Relaxed structures: Ni2TlS2

The outermost plane of S on both faces of a (101) film of Ni2TlS2 was replaced by O, Se or Te. The film has 10 atoms in its cell. They relaxed, at the in-plane lattice that an earlier step gave it.

A (101) film of Ni2TlS2, about 7 Å thick, relaxed in PBEsol (our DFT code):
10
Lattice="3.7148 0 0 -1.8574 6.5534 0 0 0 19.0291" pbc="T T F"
S 1.857 1.507 6.414
Ni 0 2.131 7.12
Tl 1.857 5.751 7.588
Ni 1.857 2.114 8.695
S 0 3.171 9.007
S 1.857 0.223 10.022
Ni 0 1.281 10.334
Tl 1.857 4.197 11.441
Ni 1.857 1.264 11.909
S 0 1.888 12.615

A (101) film of Ni2TlS2, about 7 Å thick, relaxed in LDA (CP2K):
10
Lattice="3.7148 0 0 -1.8574 6.5534 0 0 0 19.0291" pbc="T T F"
S 1.857 1.472 6.487
Ni 0 2.018 7.216
Tl 1.857 5.71 7.654
Ni 1.857 2.117 8.745
S 0 3.182 9.013
S 1.857 0.213 10.016
Ni 0 1.278 10.284
Tl 1.857 4.238 11.375
Ni 1.857 1.377 11.813
S 0 1.922 12.542

A (101) film of Ni2TlS2, about 7 Å thick, with O for the outermost S, spin-polarized, relaxed in PBEsol (our DFT code):
10
Lattice="3.7148 0 0 -1.8574 6.5534 0 0 0 19.2016" pbc="T T F"
O 1.857 1.829 6.754
Ni 0 1.903 6.993
Tl 1.857 5.89 8.017
Ni 1.857 1.782 8.675
S 0 3.054 8.844
S 1.857 0.341 10.357
Ni 0 1.612 10.526
Tl 1.857 4.058 11.185
Ni 1.857 1.491 12.208
O 0 1.566 12.447

A (101) film of Ni2TlS2, about 7 Å thick, with Te for the outermost S, relaxed in PBEsol (our DFT code):
10
Lattice="3.7148 0 0 -1.8574 6.5534 0 0 0 19.2016" pbc="T T F"
Te 1.857 2.056 6.335
Tl 1.857 5.445 7.314
Ni 0 3.2 7.456
Ni 1.857 2.265 8.876
S 1.857 0.193 9.606
S 0 3.202 9.595
Ni 0 1.129 10.325
Ni 1.857 0.195 11.745
Tl 1.857 4.503 11.888
Te 0 1.338 12.867

A (101) film of Ni2TlS2, about 7 Å thick, with Te for the outermost S, relaxed in LDA (CP2K):
10
Lattice="3.7148 0 0 -1.8574 6.5534 0 0 0 19.2016" pbc="T T F"
Te 1.857 2.041 6.398
Tl 1.857 5.359 7.361
Ni 0 3.214 7.537
Ni 1.857 2.289 8.93
S 1.857 0.198 9.546
S 0 3.196 9.656
Ni 0 1.105 10.272
Ni 1.857 0.181 11.664
Tl 1.857 4.588 11.84
Te 0 1.353 12.804
